Relaxed structures: Co2HfSi2

In Co2HfSi2, one Hf atom in 5 was replaced by Sr or In. All runs used one cell of 25 atoms, in which the atoms and the lattice relaxed.

Sr substituting for Hf in Co2HfSi2 (I4/mmm), 1 in 5, relaxed in r2SCAN:
{"group": "I4/m", "cell": {"a": 8.398, "c": 9.579}, "sites": [["Co", "4d", 0, 0.5, 0.25], ["Co", "16i", 0.1009, 0.2022, 0.2506], ["Hf", "8h", 0.1028, 0.7033, 0.5], ["Si", "4e", 0, 0, 0.376], ["Si", "16i", 0.1005, 0.6955, 0.1239], ["Sr", "2a", 0, 0, 0]]}

Sr substituting for Hf in Co2HfSi2 (I4/mmm), 1 in 5, relaxed in PBEsol:
{"group": "I4/m", "cell": {"a": 8.366, "c": 9.559}, "sites": [["Co", "4d", 0, 0.5, 0.25], ["Co", "16i", 0.1009, 0.2021, 0.2509], ["Hf", "8h", 0.1026, 0.7026, 0.5], ["Si", "4e", 0, 0, 0.3765], ["Si", "16i", 0.1004, 0.6961, 0.1235], ["Sr", "2a", 0, 0, 0]]}

Sr substituting for Hf in Co2HfSi2 (I4/mmm), 1 in 5, relaxed in r2SCAN+SOC:
{"group": "I4/m", "cell": {"a": 8.395, "c": 9.581}, "sites": [["Co", "4d", 0, 0.5, 0.25], ["Co", "16i", 0.1009, 0.2022, 0.2506], ["Hf", "8h", 0.1028, 0.7033, 0.5], ["Si", "4e", 0, 0, 0.3761], ["Si", "16i", 0.1005, 0.6955, 0.1238], ["Sr", "2a", 0, 0, 0]]}

Sr substituting for Hf in Co2HfSi2 (I4/mmm), 1 in 5, relaxed in HSE06:
{"group": "I4/m", "cell": {"a": 8.39, "c": 9.514}, "sites": [["Co", "4d", 0, 0.5, 0.25], ["Co", "16i", 0.1011, 0.2021, 0.2507], ["Hf", "8h", 0.1026, 0.7036, 0.5], ["Si", "4e", 0, 0, 0.3744], ["Si", "16i", 0.1001, 0.6963, 0.1257], ["Sr", "2a", 0, 0, 0]]}

Sr substituting for Hf in Co2HfSi2 (I4/mmm), 1 in 5, relaxed in HSE12s:
{"group": "I4/m", "cell": {"a": 8.4, "c": 9.432}, "sites": [["Co", "4d", 0, 0.5, 0.25], ["Co", "16i", 0.1012, 0.202, 0.2508], ["Hf", "8h", 0.1022, 0.7042, 0.5], ["Si", "4e", 0, 0, 0.3731], ["Si", "16i", 0.0999, 0.6965, 0.1268], ["Sr", "2a", 0, 0, 0]]}

In substituting for Hf in Co2HfSi2 (I4/mmm), 1 in 5, relaxed in r2SCAN:
{"group": "I4/m", "cell": {"a": 8.34, "c": 9.502}, "sites": [["Co", "4d", 0, 0.5, 0.25], ["Co", "16i", 0.0987, 0.1996, 0.2426], ["Hf", "8h", 0.1021, 0.7029, 0.5], ["In", "2a", 0, 0, 0], ["Si", "4e", 0, 0, 0.3775], ["Si", "16i", 0.1049, 0.693, 0.123]]}

In substituting for Hf in Co2HfSi2 (I4/mmm), 1 in 5, relaxed in PBEsol:
{"group": "I4/m", "cell": {"a": 8.329, "c": 9.463}, "sites": [["Co", "4d", 0, 0.5, 0.25], ["Co", "16i", 0.0982, 0.1993, 0.2418], ["Hf", "8h", 0.102, 0.7025, 0.5], ["In", "2a", 0, 0, 0], ["Si", "4e", 0, 0, 0.3775], ["Si", "16i", 0.1057, 0.6924, 0.1231]]}

In substituting for Hf in Co2HfSi2 (I4/mmm), 1 in 5, relaxed in r2SCAN+SOC:
{"group": "I4/m", "cell": {"a": 8.336, "c": 9.503}, "sites": [["Co", "4d", 0, 0.5, 0.25], ["Co", "16i", 0.0987, 0.1996, 0.2427], ["Hf", "8h", 0.1022, 0.7029, 0.5], ["In", "2a", 0, 0, 0], ["Si", "4e", 0, 0, 0.3776], ["Si", "16i", 0.1048, 0.693, 0.1229]]}

In substituting for Hf in Co2HfSi2 (I4/mmm), 1 in 5, relaxed in HSE06:
{"group": "I4/m", "cell": {"a": 8.322, "c": 9.454}, "sites": [["Co", "4d", 0, 0.5, 0.25], ["Co", "16i", 0.0991, 0.1998, 0.2426], ["Hf", "8h", 0.1016, 0.7039, 0.5], ["In", "2a", 0, 0, 0], ["Si", "4e", 0, 0, 0.3762], ["Si", "16i", 0.1045, 0.6932, 0.1245]]}

In substituting for Hf in Co2HfSi2 (I4/mmm), 1 in 5, relaxed in HSE12s:
{"group": "I4/m", "cell": {"a": 8.328, "c": 9.376}, "sites": [["Co", "4d", 0, 0.5, 0.25], ["Co", "16i", 0.0993, 0.2, 0.243], ["Hf", "8h", 0.1005, 0.7045, 0.5], ["In", "2a", 0, 0, 0], ["Si", "4e", 0, 0, 0.3751], ["Si", "16i", 0.1041, 0.6938, 0.1256]]}
